Relaxed structures: YScInN3

Shear strain was applied to YScInN3 between [001] and [010]. The strain is the decrease of the right angle between them, in hundredths of a radian. Indices refer to the conventional cell of the ordered crystal (Cm). Only the atoms relaxed in the strained cells.

YScInN3 (Cm), +1.5% shear strain between [001] and [010], relaxed in r2SCAN (VASP):
12
Lattice="0.025 3.3284 0 -5.7693 -0.0433 -0.0036 2.8162 -1.643 8.1147" pbc="T T T"
Y -5.753 -0.046 0.033
Sc -2.85 1.642 0.009
N -1.933 -0.016 1.359
N -4.773 1.623 1.366
In -3.853 -0.033 2.641
Sc -1.033 1.662 2.726
N -0.102 0.002 3.96
N -2.829 1.651 4.042
In -1.942 -0.017 5.428
Y 0.932 1.669 5.35
N 1.793 0.011 6.796
N -0.94 1.661 6.84

YScInN3 (Cm), +1.5% shear strain between [001] and [010], relaxed in PBEsol (VASP):
12
Lattice="0.0248 3.3089 0 -5.733 -0.043 0.0002 2.7931 -1.6334 8.0586" pbc="T T T"
Y -5.715 -0.046 0.037
Sc -2.827 1.632 0.004
N -1.912 -0.014 1.352
N -4.751 1.613 1.353
In -3.832 -0.033 2.623
Sc -1.034 1.653 2.702
N -0.105 0.002 3.933
N -2.812 1.641 4.019
Y 0.922 1.659 5.307
In -1.932 -0.017 5.402
N 1.766 0.011 6.754
N -0.929 1.652 6.809

YScInN3 (Cm), +3% shear strain between [001] and [010], relaxed in r2SCAN (VASP):
12
Lattice="0.0499 3.3284 0 -5.7693 -0.0865 -0.0036 2.8037 -1.6219 8.1146" pbc="T T T"
Y -5.753 -0.092 0.033
Sc -2.837 1.62 0.008
N -1.933 -0.032 1.358
N -4.762 1.582 1.367
In -3.854 -0.067 2.64
Sc -1.02 1.661 2.726
N -0.101 0.004 3.96
N -2.815 1.637 4.043
In -1.942 -0.034 5.428
Y 0.944 1.674 5.35
N 1.793 0.023 6.796
N -0.927 1.658 6.84

YScInN3 (Cm), +3% shear strain between [001] and [010], relaxed in PBEsol (VASP):
12
Lattice="0.0496 3.3089 0 -5.733 -0.086 0.0002 2.7807 -1.6123 8.0586" pbc="T T T"
Y -5.715 -0.091 0.037
Sc -2.814 1.61 0.003
N -1.912 -0.028 1.352
N -4.74 1.572 1.354
In -3.833 -0.067 2.623
Sc -1.02 1.651 2.702
N -0.105 0.005 3.933
N -2.799 1.627 4.02
Y 0.934 1.663 5.306
In -1.933 -0.035 5.401
N 1.765 0.022 6.754
N -0.916 1.65 6.81

YScInN3 (Cm), +4.5% shear strain between [001] and [010], relaxed in r2SCAN (VASP):
12
Lattice="0.0749 3.3284 0 -5.7693 -0.1298 -0.0036 2.7912 -1.6007 8.1146" pbc="T T T"
Sc -2.823 1.597 0.007
Y -5.678 3.191 0.033
N -1.934 -0.047 1.358
N -4.751 1.54 1.369
In -3.855 -0.101 2.64
Sc -1.006 1.659 2.726
N -0.101 0.006 3.961
N -2.801 1.624 4.045
Y 0.957 1.679 5.35
In -1.943 -0.052 5.426
N 1.792 0.034 6.797
N -0.914 1.656 6.841

YScInN3 (Cm), +4.5% shear strain between [001] and [010], relaxed in PBEsol (VASP):
12
Lattice="0.0744 3.3089 0 -5.733 -0.129 0.0002 2.7683 -1.5913 8.0586" pbc="T T T"
Sc -2.801 1.587 0.001
Y -5.64 3.172 0.037
N -1.912 -0.042 1.351
N -4.73 1.53 1.356
In -3.834 -0.101 2.622
Sc -1.006 1.65 2.701
N -0.105 0.007 3.934
N -2.785 1.613 4.022
Y 0.946 1.667 5.306
In -1.933 -0.053 5.399
N 1.764 0.033 6.755
N -0.903 1.649 6.81
